Computed properties of Mg2NbIn (P4/mmm)

This crystal was modelled from Mg2HfIn (P4/mmm) by replacing Hf by Nb.

Method
Structure relaxed by r2SCAN in a DFT program. Relaxed separately: the hybrid HSE06.

Computing times, on virtual CPUs of a shared AMD EPYC server
Method | k-points | One run
r2SCAN | 9×9×8 | 24 s on 1 CPU
r2SCAN+SOC | 9×9×8 | 40 s on 1 CPU
HSE06 | 7×7×7 | 43 s on 2 CPUs
One run is the wall time to compute the 4-atom cell from scratch, at fixed geometry with those k-points, plus any analysis of its bands, orbitals and charges, which differs between methods.

The plasma energy is the unscreened one, from the bands' slopes on the Fermi surface, which was sampled on a fine grid of its own, and not on the k-mesh. It is not the plasmon's energy, which is shifted by transitions between bands. Among metals that have been measured, Drude fits to optical data mostly come within 10% of such values for simple and noble metals. They are up to about 40% lower for transition metals and their compounds, and lower still for strongly correlated ones. The mean over directions is a root mean square. The resistivity is only the part that phonons cause in a perfect, ordered crystal, by the Boltzmann equation with harmonic phonons and no thermal expansion. In tests, half of 74 compounds measured 1.1 to 2 times r2SCAN's value, or 1.2 to 2.1 times PBEsol's, in part from their defects. A quarter measured more, carbides often several times as much, and a few about a third less than was computed. The mean over directions is the inverse of the mean conductivity, and is near a polycrystal's value. HSE06 tends to make a metal's bands too wide and its moments too large, so a GGA is often nearer to measurement.

Structure
The crystal is tetragonal, P4/mmm (No. 123), with a = 4.234 Å, c = 4.372 Å. Its sites are Mg 2e (0, 1/2, 1/2); In 1c (1/2, 1/2, 0); Nb 1a (0, 0, 0).

Properties
Method | Formation energy (eV/atom) | Volume per atom (Å³) | Resistivity from phonons at 300 K (mean over directions), in μΩ cm | Drude plasma energy (mean over directions), in eV
r2SCAN | −0.024 | 19.59 | 12.8 | 3.75
HSE06 | −0.012 | 19.50 | n/a | n/a

It has no band gap in r2SCAN, and the states at the Fermi level are mainly Nb d. It has none in HSE06 either.

Stability
At 0 K, r2SCAN finds no imaginary vibration in a supercell of 108 atoms.